Hexagonal CdB2 from first principles

This crystal was modelled from MgB2 (P6/mmm) by replacing Mg by Cd.

The geometry is from r2SCAN (our DFT code, 500 eV cutoff) under symmetry constraints. Values from the hybrid HSE06 (our DFT code), PBEsol (our DFT code) and the hybrid HISS+SOC (our DFT code) follow a separate relaxation.

Computing times, on virtual CPUs of a shared AMD EPYC server
Method | k-points | One run
r2SCAN (our DFT code) | 14×14×10 | 17 s on 1 CPU
r2SCAN (VASP) | 14×14×10 | not given
PBEsol (our DFT code) | 14×14×10 | 9.7 s on 1 CPU
mBEEF (VASP) | 14×14×10 | not given
r2SCAN+SOC (our DFT code) | 14×14×10 | 39 s on 1 CPU
HSE06 (our DFT code) | 11×11×8 | 34 s on 2 CPUs
HISS+SOC (our DFT code) | 11×11×8 | 45 s on 8 CPUs
RPA@r2SCAN (VASP) | n/a | not given
One run is the wall time to compute the 3-atom cell from scratch, at fixed geometry with those k-points, plus any analysis of its bands, orbitals and charges, which differs between methods. The RPA's time for a cell covers about twenty starts of its program, on the primitive cell and several k-meshes, which count as one run.

HSE06 tends to make a metal's bands too wide and its moments too large, so a GGA is often nearer to measurement. HISS+SOC tends to make a metal's bands too wide and its moments too large, so a GGA is often nearer to measurement. HISS is a doubly range-separated hybrid on PBE, with exact exchange only at middle range. The density of states is a broadened average over interpolated bands, and can be 20% or more from the value at the Fermi level itself.

Property | Method and value
Formation energy (eV/atom) | r2SCAN gives 0.492, HSE06 gives 0.520, PBEsol gives 0.501
Volume per atom (Å³) | r2SCAN gives 11.05, HSE06 gives 10.96, PBEsol gives 10.79, HISS+SOC gives 10.84
Bulk modulus (GPa) | r2SCAN gives 146, HSE06 gives 155, PBEsol gives 157
Density of states at E_F (states/eV per atom) | r2SCAN gives 0.23, HSE06 gives 0.18, PBEsol gives 0.24, HISS+SOC gives 0.14
Shear modulus (GPa) | r2SCAN gives 33, PBEsol gives 47
Highest phonon at Γ (cm⁻¹) | HSE06 gives 680, PBEsol gives 616, HISS+SOC gives 763

It has no band gap in r2SCAN, and the states at the Fermi level are mainly B p. It has none in HSE06 or HISS+SOC either. In VASP, r2SCAN gives a shear modulus of 27 GPa. With 18×18×14 k-points in place of 14×14×10, r2SCAN gives a shear modulus of 38 GPa.

At 0 K, PBEsol finds no imaginary vibration at the zone centre, though the machine-learned potential PET-OMAD-S finds almost no stiffness against one strain. In r2SCAN it is unstable against its elements. The RPA's numerical error is about 5 meV per atom in a crystal with a clear gap and 15 in one without, or at times three times that, so it doesn't resolve smaller differences. In RPA@r2SCAN (VASP), at the r2SCAN geometry, this crystal's formation energy from the elements is 0.468 eV/atom.

The crystal is hexagonal (P6/mmm). Its primitive cell in POSCAR format:
CdB2
1.0
3.1405 0 0
-1.5703 2.7198 0
0 0 3.8827
B Cd
2 1
Direct
0.3333 0.6667 0.5
0.6667 0.3333 0.5
0 0 0